Relaxed structures: RuO2

A uniaxial stress strained RuO2 along [001]. Positive strain is tensile. The atoms and the rest of the lattice relaxed, so that the only stress is the imposed one.

RuO2 (P42/mnm), -1% uniaxial strain along [001], relaxed in PBEsol (our DFT code):
{"group": "P4_2/mnm", "cell": {"a": 4.483, "c": 3.061}, "sites": [["O", "4f", 0.1949, 0.8051, 0.5], ["Ru", "2a", 0, 0, 0]]}

RuO2 (P42/mnm), -1% uniaxial strain along [001], relaxed in LDA (VASP):
{"group": "P4_2/mnm", "cell": {"a": 4.447, "c": 3.048}, "sites": [["O", "4f", 0.1947, 0.8053, 0.5], ["Ru", "2a", 0, 0, 0]]}

RuO2 (P42/mnm), -1% uniaxial strain along [001], relaxed in r2SCAN (our DFT code):
{"group": "P4_2/mnm", "cell": {"a": 4.496, "c": 3.076}, "sites": [["O", "4f", 0.1956, 0.8044, 0.5], ["Ru", "2a", 0, 0, 0]]}

RuO2 (P42/mnm), -1% uniaxial strain along [001], relaxed in WC (SIESTA):
{"group": "P4_2/mnm", "cell": {"a": 4.492, "c": 3.078}, "sites": [["O", "4f", 0.1946, 0.8054, 0.5], ["Ru", "2a", 0, 0, 0]]}

RuO2 (P42/mnm), -0.5% uniaxial strain along [001], relaxed in PBEsol (our DFT code):
{"group": "P4_2/mnm", "cell": {"a": 4.475, "c": 3.076}, "sites": [["O", "4f", 0.1944, 0.8056, 0.5], ["Ru", "2a", 0, 0, 0]]}

RuO2 (P42/mnm), -0.5% uniaxial strain along [001], relaxed in LDA (VASP):
{"group": "P4_2/mnm", "cell": {"a": 4.438, "c": 3.063}, "sites": [["O", "4f", 0.1941, 0.8059, 0.5], ["Ru", "2a", 0, 0, 0]]}

RuO2 (P42/mnm), -0.5% uniaxial strain along [001], relaxed in r2SCAN (our DFT code):
{"group": "P4_2/mnm", "cell": {"a": 4.488, "c": 3.091}, "sites": [["O", "4f", 0.1951, 0.8049, 0.5], ["Ru", "2a", 0, 0, 0]]}

RuO2 (P42/mnm), -0.5% uniaxial strain along [001], relaxed in WC (SIESTA):
{"group": "P4_2/mnm", "cell": {"a": 4.484, "c": 3.093}, "sites": [["O", "4f", 0.1941, 0.8059, 0.5], ["Ru", "2a", 0, 0, 0]]}

RuO2 (P42/mnm), +0.5% uniaxial strain along [001], relaxed in PBEsol (our DFT code):
{"group": "P4_2/mnm", "cell": {"a": 4.458, "c": 3.107}, "sites": [["O", "4f", 0.1935, 0.8065, 0.5], ["Ru", "2a", 0, 0, 0]]}

RuO2 (P42/mnm), +0.5% uniaxial strain along [001], relaxed in LDA (VASP):
{"group": "P4_2/mnm", "cell": {"a": 4.421, "c": 3.094}, "sites": [["O", "4f", 0.1931, 0.8069, 0.5], ["Ru", "2a", 0, 0, 0]]}

RuO2 (P42/mnm), +0.5% uniaxial strain along [001], relaxed in r2SCAN (our DFT code):
{"group": "P4_2/mnm", "cell": {"a": 4.472, "c": 3.123}, "sites": [["O", "4f", 0.1943, 0.8057, 0.5], ["Ru", "2a", 0, 0, 0]]}

RuO2 (P42/mnm), +0.5% uniaxial strain along [001], relaxed in WC (SIESTA):
{"group": "P4_2/mnm", "cell": {"a": 4.467, "c": 3.124}, "sites": [["O", "4f", 0.1932, 0.8068, 0.5], ["Ru", "2a", 0, 0, 0]]}

RuO2 (P42/mnm), +1% uniaxial strain along [001], relaxed in PBEsol (our DFT code):
{"group": "P4_2/mnm", "cell": {"a": 4.45, "c": 3.123}, "sites": [["O", "4f", 0.193, 0.807, 0.5], ["Ru", "2a", 0, 0, 0]]}

RuO2 (P42/mnm), +1% uniaxial strain along [001], relaxed in LDA (VASP):
{"group": "P4_2/mnm", "cell": {"a": 4.413, "c": 3.109}, "sites": [["O", "4f", 0.1927, 0.8073, 0.5], ["Ru", "2a", 0, 0, 0]]}

RuO2 (P42/mnm), +1% uniaxial strain along [001], relaxed in r2SCAN (our DFT code):
{"group": "P4_2/mnm", "cell": {"a": 4.464, "c": 3.138}, "sites": [["O", "4f", 0.1939, 0.8061, 0.5], ["Ru", "2a", 0, 0, 0]]}

RuO2 (P42/mnm), +1% uniaxial strain along [001], relaxed in WC (SIESTA):
{"group": "P4_2/mnm", "cell": {"a": 4.459, "c": 3.14}, "sites": [["O", "4f", 0.1927, 0.8073, 0.5], ["Ru", "2a", 0, 0, 0]]}

RuO2 (P42/mnm), +1% uniaxial strain along [001], other dimensions held, relaxed in PBEsol (our DFT code):
{"group": "P4_2/mnm", "cell": {"a": 4.466, "c": 3.123}, "sites": [["O", "4f", 0.1932, 0.8068, 0.5], ["Ru", "2a", 0, 0, 0]]}

RuO2 (P42/mnm), +1% uniaxial strain along [001], other dimensions held, relaxed in LDA (VASP):
{"group": "P4_2/mnm", "cell": {"a": 4.43, "c": 3.109}, "sites": [["O", "4f", 0.1929, 0.8071, 0.5], ["Ru", "2a", 0, 0, 0]]}

RuO2 (P42/mnm), +1% uniaxial strain along [001], other dimensions held, relaxed in r2SCAN (our DFT code):
{"group": "P4_2/mnm", "cell": {"a": 4.48, "c": 3.138}, "sites": [["O", "4f", 0.194, 0.806, 0.5], ["Ru", "2a", 0, 0, 0]]}

RuO2 (P42/mnm), +1% uniaxial strain along [001], other dimensions held, relaxed in WC (SIESTA):
{"group": "P4_2/mnm", "cell": {"a": 4.475, "c": 3.14}, "sites": [["O", "4f", 0.1929, 0.8071, 0.5], ["Ru", "2a", 0, 0, 0]]}
